Crystal record: Pb2SnF8 (C2/m)

Pb2SnF8 was modelled from Sr2SnF8 (C2/m) by replacing Sr by Pb.

HSE06: hybrid DFT (our DFT code), gave the structure
r2SCAN: meta-GGA DFT (our DFT code), relaxed for itself
SevenNet-0: machine-learned potential, relaxed for itself

Computing times, on virtual CPUs of a shared AMD EPYC server
Method | k-points | One run
HSE06 (our DFT code) | 4×4×6 | 70 s on 2 CPUs
r2SCAN (our DFT code) | 4×4×6 | 35 s on 1 CPU
MS-B86bl (VASP) | 4×4×6 | not given
MS2 (VASP) | 4×4×6 | not given
RS-DDH (our DFT code) | 2×2×3 | 35 s on 1 CPU
HSE06+BSE (VASP) | 3×3×5 | not given
SevenNet-0 | n/a | under 1 s on 1 CPU
One run is the wall time to compute the 11-atom cell from scratch, at fixed geometry with those k-points, plus any analysis of its bands, orbitals and charges, which differs between methods. One run of RS-DDH (our DFT code) leaves out the run for its permittivity. The time of a method with +BSE in its name includes its semilocal bands and screening, but not the run whose gap it borrows.

Spin-orbit coupling is left out of the properties listed below, though the crystal holds Pb.

The crystal is monoclinic (C2/m). Its primitive cell in POSCAR format:
Pb2SnF8
1.0
5.2846 -3.8748 0.0348
5.2846 3.8748 0.0348
-1.5759 0 4.6077
F Pb Sn
8 2 1
Direct
0.1221 0.1221 0.7739
0.8779 0.8779 0.2261
0.4201 0.4201 0.1815
0.5799 0.5799 0.8185
0.9345 0.2957 0.2476
0.0655 0.7043 0.7524
0.7043 0.0655 0.7524
0.2957 0.9345 0.2476
0.3457 0.3457 0.6686
0.6543 0.6543 0.3314
0 0 0

Sn has 6 F at 1.94 to 1.99 Å; Pb has 8 F at 2.35 to 2.99 Å.

Property | Method and value
Band gap (eV) | HSE06 gives 5.61, r2SCAN gives 4.58
Formation energy (eV/atom) | HSE06 gives −2.526, r2SCAN gives −2.666, SevenNet-0 gives −2.434
Volume per atom (Å³) | HSE06 gives 17.19, r2SCAN gives 16.67, SevenNet-0 gives 17.48
Bulk modulus (GPa) | SevenNet-0 gives 39
Harmonic-mean electron mass (m_e) | r2SCAN gives 0.887

In HSE06 the gap is indirect. The hybrid RS-DDH in our DFT code disagrees on the band gap, giving 7.35 eV. Excitons were added by the Bethe-Salpeter equation (HSE06+BSE, in VASP), on PBEsol bands moved rigidly to the gap of HSE06. In tests, such excitons' binding energies lay up to 35% above those of published calculations. The ions are held still. In a polar crystal their screening weakens the real binding, at times severalfold if it is well under 1 eV. The equation's k-mesh and limited bands can put its refractive index 5% off, or 10% near the absorption edge. HSE06's gap is often 1 to 3 eV too narrow in a wide-gap crystal, and about 1 eV in a thin film, which puts the excitons too low by as much, and an index up to 15% too high. In HSE06+BSE, the lowest direct exciton's binding energy is 1.12 eV and the mean refractive index at 589 nm is 1.82. The binding energy counts from the smallest direct gap, and that exciton is dark or weak.

At 0 K, HSE06 finds no imaginary vibration at the zone centre, though SevenNet-0 finds a vibration that is very soft or unstable.